Trigonal AgSbOSe from first principles

The starting structure is that of CuSe (P6_3/mmc), with Cu replaced by equal parts of Ag and Sb and half of the Se replaced by O in one ordered arrangement.

The geometry is from PBEsol (VASP, 520 eV cutoff) under symmetry constraints. Values from the machine-learned potential MACE-MPA-0 follow a separate relaxation.

Computing times, on virtual CPUs of a shared server
Method | k-points | One run
PBEsol (VASP) | 9×9×2 | 2.7 min on 2 CPUs
r2SCAN (VASP) | 9×9×2 | 5.7 min on 6 CPUs
MACE-MPA-0 | n/a | under 1 s on 1 CPU
One run is the wall time to compute the 12-atom cell from scratch, at fixed geometry with those k-points, plus any analysis of its bands, orbitals and charges, which differs between methods.

A machine-learned potential finds that this structure, once disturbed, distorts and gains at least 122 meV per atom. The density of states is a broadened average over interpolated bands, and can be 20% or more from the value at the Fermi level itself.

data_AgSbOSe
_symmetry_space_group_name_H-M 'P3m1'
_symmetry_Int_Tables_number 156
_cell_length_a 3.804
_cell_length_b 3.804
_cell_length_c 18.939
_cell_angle_alpha 90
_cell_angle_beta 90
_cell_angle_gamma 120
loop_
_atom_site_label
_atom_site_fract_x
_atom_site_fract_y
_atom_site_fract_z
O1 0.3333 0.6667 0.6132
O2 0.3333 0.6667 0.4272
O3 0.3333 0.6667 0.9377
Se1 0 0 0.7607
Se2 0.6667 0.3333 0.302
Se3 0.3333 0.6667 0.0343
Ag1 0 0 0.2311
Ag2 0 0 0.5532
Ag3 0 0 0.894
Sb1 0.6667 0.3333 0.6709
Sb2 0.6667 0.3333 0.132
Sb3 0.6667 0.3333 0.4436

Property | Method and value
Formation energy (eV/atom) | PBEsol gives −0.194, MACE-MPA-0 gives −0.267
Volume per atom (Å³) | PBEsol gives 19.78, MACE-MPA-0 gives 21.15
Density of states within 0.4 eV of E_F (states/eV per atom) | PBEsol gives 0.35

It has no band gap in PBEsol.

At 0 K, MACE-MPA-0 finds it unstable, with imaginary vibration at the zone centre (down to 137i cm⁻¹).